Crystal record: TaWRu6 (P4/mmm)

The starting structure is that of TaRu3 (Pm-3m), with half of the Ta replaced by W in one ordered arrangement.

VASP relaxed the cell in r2SCAN, with PBE PAW potentials (Ru_pv, Ta_pv, W_sv), a 500 eV cutoff, Gaussian smearing of 0.1 eV. A copy was also relaxed with the machine-learned potential PET-OMat-S.

Computing times, on virtual CPUs of a shared AMD EPYC server
Method | k-points | One run
r2SCAN (VASP) | 9×9×5 | not given
r2SCAN (GPAW) | 9×9×5 | 3.9 min on 8 CPUs
TPSS (VASP) | 9×9×5 | not given
PET-OMat-S | n/a | under 1 s on 1 CPU
One run is the wall time to compute the 8-atom cell from scratch, at fixed geometry with those k-points, plus any analysis of its bands, orbitals and charges, which differs between methods.

The density of states is a broadened average over interpolated bands, and can be 20% or more from the value at the Fermi level itself.

data_TaWRu6
_symmetry_space_group_name_H-M 'P4/mmm'
_symmetry_Int_Tables_number 123
_cell_length_a 3.859
_cell_length_b 3.859
_cell_length_c 7.72
_cell_angle_alpha 90
_cell_angle_beta 90
_cell_angle_gamma 90
loop_
_atom_site_label
_atom_site_fract_x
_atom_site_fract_y
_atom_site_fract_z
Ru1 0 0 0
Ru2 0 0.5 0.2559
Ru3 0 0 0.5
Ta1 0.5 0.5 0
W1 0.5 0.5 0.5

Formation energy (eV/atom): r2SCAN gives −0.110, PET-OMat-S gives −0.105
Volume per atom (Å³): r2SCAN gives 14.37, PET-OMat-S gives 14.58
Bulk modulus (GPa): PET-OMat-S gives 276
Density of states at E_F (states/eV per atom): r2SCAN gives 0.99

It has no band gap in r2SCAN, and the states at the Fermi level are mainly Ru d.

At 0 K, PET-OMat-S finds no imaginary vibration in a supercell of 32 atoms.